Relaxed structures: AgAuAl2

In AgAuAl2, a fraction x of the Ag atoms was replaced by Pt. Every composition used one cell of 16 atoms with 4 of these sites, and the atoms and the lattice relaxed.

AgAuAl2 (P-1), relaxed in r2SCAN:
{"group": "P-1", "cell": {"a": 6.309, "b": 6.545, "c": 6.574, "alpha": 86.18, "beta": 89.97, "gamma": 89.99}, "sites": [["Ag", "2i", 0.3712, 0.9858, 0.6804], ["Ag", "2i", 0.3732, 0.5338, 0.813], ["Al", "2i", 0.1223, 0.3202, 0.5724], ["Al", "2i", 0.1237, 0.8179, 0.9765], ["Al", "2i", 0.3725, 0.6769, 0.4173], ["Al", "2i", 0.3741, 0.1738, 0.0343], ["Au", "2i", 0.1218, 0.0053, 0.3126], ["Au", "2i", 0.1244, 0.464, 0.1909]]}

AgAuAl2 (P-1), relaxed in PBEsol:
{"group": "P-1", "cell": {"a": 6.26, "b": 6.528, "c": 6.542, "alpha": 86.1, "beta": 89.99, "gamma": 89.98}, "sites": [["Ag", "2i", 0.1264, 0.1872, 0.4639], ["Ag", "2i", 0.1279, 0.3193, 0.0167], ["Al", "2i", 0.1257, 0.9697, 0.8237], ["Al", "2i", 0.1264, 0.5836, 0.3206], ["Al", "2i", 0.3761, 0.0223, 0.1831], ["Al", "2i", 0.3767, 0.4248, 0.6817], ["Au", "2i", 0.3754, 0.8086, 0.5368], ["Au", "2i", 0.3775, 0.687, 0.9919]]}

AgAuAl2 (P-1), relaxed in HSE06:
{"group": "P-1", "cell": {"a": 6.296, "b": 6.572, "c": 6.592, "alpha": 86.01, "beta": 89.97, "gamma": 89.99}, "sites": [["Ag", "2i", 0.3705, 0.9839, 0.6802], ["Ag", "2i", 0.3728, 0.5336, 0.813], ["Al", "2i", 0.1212, 0.3197, 0.5729], ["Al", "2i", 0.1239, 0.817, 0.9804], ["Al", "2i", 0.3712, 0.6777, 0.4158], ["Al", "2i", 0.3743, 0.1739, 0.0327], ["Au", "2i", 0.121, 0.009, 0.3126], ["Au", "2i", 0.1239, 0.4623, 0.1905]]}

Ag3PtAu4Al8 (P1), relaxed in PBEsol:
16
Lattice="0.3191 -6.4614 -0.0005 -6.3938 -0.0219 -0.0007 -0.0009 -0.0002 -6.43" pbc="T T T"
Pt -2.805 -5.255 -5.651
Ag 0.187 -4.341 -5.647
Al -1.962 -2.829 -5.635
Al -5.204 -0.221 -5.629
Al -0.877 -6.134 -4.095
Al -4.111 -3.819 -4.002
Ag -6.224 -2.054 -4.031
Ag -3.32 -1.245 -4.014
Au -2.718 -5.288 -2.393
Au 0.185 -4.42 -2.4
Al -1.891 -2.766 -2.403
Al -5.256 -0.233 -2.404
Al -4.137 -3.76 -0.826
Au -6.263 -2.018 -0.792
Au -3.317 -1.28 -0.802
Al -0.89 -6.205 -0.726

Ag3PtAu4Al8 (P1), relaxed in HSE06:
16
Lattice="0.3123 -6.5337 0.0012 -6.4035 -0.0296 -0.0007 -0.0009 0.0015 -6.4569" pbc="T T T"
Pt -2.839 -5.313 -5.684
Ag 0.192 -4.38 -5.682
Al -1.983 -2.886 -5.668
Al -5.214 -0.233 -5.652
Al -0.887 -6.167 -4.118
Al -4.103 -3.878 -4.008
Ag -6.245 -2.079 -4.042
Ag -3.302 -1.262 -4.03
Au -2.731 -5.362 -2.388
Au 0.176 -4.468 -2.401
Al -1.907 -2.821 -2.403
Al -5.275 -0.229 -2.413
Al -4.137 -3.794 -0.84
Au -6.27 -2.041 -0.804
Au -3.312 -1.299 -0.803
Al -0.898 -6.282 -0.715

AgPtAu2Al4 (P21), relaxed in PBEsol (doubtful: it relaxed to a cell whose proportions differ from the given one's by over 8%):
{"group": "P2_1", "cell": {"a": 5.935, "b": 6.327, "c": 7.072, "beta": 90.01}, "sites": [["Ag", "2a", 0.2358, 0.1801, 0.3655], ["Al", "2a", 0.0606, 0.5661, 0.3748], ["Al", "2a", 0.0958, 0.5871, 0.8752], ["Al", "2a", 0.4201, 0.4276, 0.615], ["Al", "2a", 0.451, 0.424, 0.1351], ["Au", "2a", 0.2371, 0.1937, 0.8876], ["Au", "2a", 0.2569, 0.8154, 0.1426], ["Pt", "2a", 0.2593, 0.8058, 0.6091]]}

AgPtAu2Al4 (P21), relaxed in HSE06 (doubtful: the k-mesh, or the interpolation on it, may be too coarse):
{"group": "P2_1", "cell": {"a": 5.949, "b": 6.388, "c": 7.079, "beta": 90.06}, "sites": [["Ag", "2a", 0.2369, 0.1811, 0.3622], ["Al", "2a", 0.0562, 0.5651, 0.3759], ["Al", "2a", 0.099, 0.5877, 0.8755], ["Al", "2a", 0.4202, 0.4287, 0.614], ["Al", "2a", 0.4563, 0.4249, 0.1348], ["Au", "2a", 0.2373, 0.1953, 0.8905], ["Au", "2a", 0.255, 0.8133, 0.1461], ["Pt", "2a", 0.2589, 0.8038, 0.6073]]}

AgPt3Au4Al8 (P1), relaxed in PBEsol (doubtful: it relaxed to a cell whose proportions differ from the given one's by over 8%):
16
Lattice="0.1487 -6.3508 0.0058 -5.9122 -0.1686 -0.0046 -0.004 0.0054 -6.9871" pbc="T T T"
Pt -2.792 -5.167 -6.058
Ag -5.749 -4.503 -6.09
Al -1.922 -2.733 -6.043
Al -4.729 -0.58 -6.043
Pt -0.021 -1.976 -4.471
Al -0.965 -6.015 -4.439
Al -3.919 -3.649 -4.362
Pt -2.999 -1.283 -4.288
Au -2.805 -5.244 -2.683
Al -1.752 -2.737 -2.689
Al -4.923 -0.691 -2.687
Au -5.754 -4.582 -2.643
Al -3.849 -3.788 -0.873
Au -2.991 -1.277 -0.949
Al -0.975 -5.893 -0.809
Au 0.006 -1.995 -0.76

AgPt3Au4Al8 (P1), relaxed in HSE06:
16
Lattice="0.151 -6.4104 0.0064 -5.9335 -0.1686 -0.0052 -0.0047 0.0062 -6.9653" pbc="T T T"
Ag -5.777 -4.546 -6.068
Pt -2.809 -5.206 -6.033
Al -1.924 -2.763 -6.015
Al -4.734 -0.577 -6.014
Pt -0.014 -1.988 -4.454
Al -0.978 -6.096 -4.433
Al -3.938 -3.663 -4.35
Pt -3.006 -1.301 -4.27
Au -2.825 -5.286 -2.685
Al -1.753 -2.768 -2.69
Al -4.94 -0.683 -2.687
Au -5.785 -4.629 -2.634
Au -2.993 -1.294 -0.953
Al -3.853 -3.819 -0.869
Al -0.988 -5.958 -0.802
Au 0.02 -2.006 -0.755

PtAuAl2 (P21/c), relaxed in PBEsol (doubtful: it relaxed to a cell whose proportions differ from the given one's by over 8%):
{"group": "P2_1/c", "cell": {"a": 6.931, "b": 6.358, "c": 5.885, "beta": 90.13}, "sites": [["Al", "4e", 0.1326, 0.5831, 0.6784], ["Al", "4e", 0.3849, 0.0605, 0.8177], ["Au", "4e", 0.1334, 0.189, 0.506], ["Pt", "4e", 0.3812, 0.6927, 0.9903]]}

PtAuAl2 (P21/c), relaxed in HSE06 (doubtful: the k-mesh, or the interpolation on it, may be too coarse):
{"group": "P2_1/c", "cell": {"a": 6.908, "b": 6.418, "c": 5.889, "beta": 90.17}, "sites": [["Al", "4e", 0.1331, 0.5828, 0.6784], ["Al", "4e", 0.3863, 0.0578, 0.8162], ["Au", "4e", 0.1346, 0.1894, 0.5038], ["Pt", "4e", 0.3816, 0.6942, 0.9916]]}
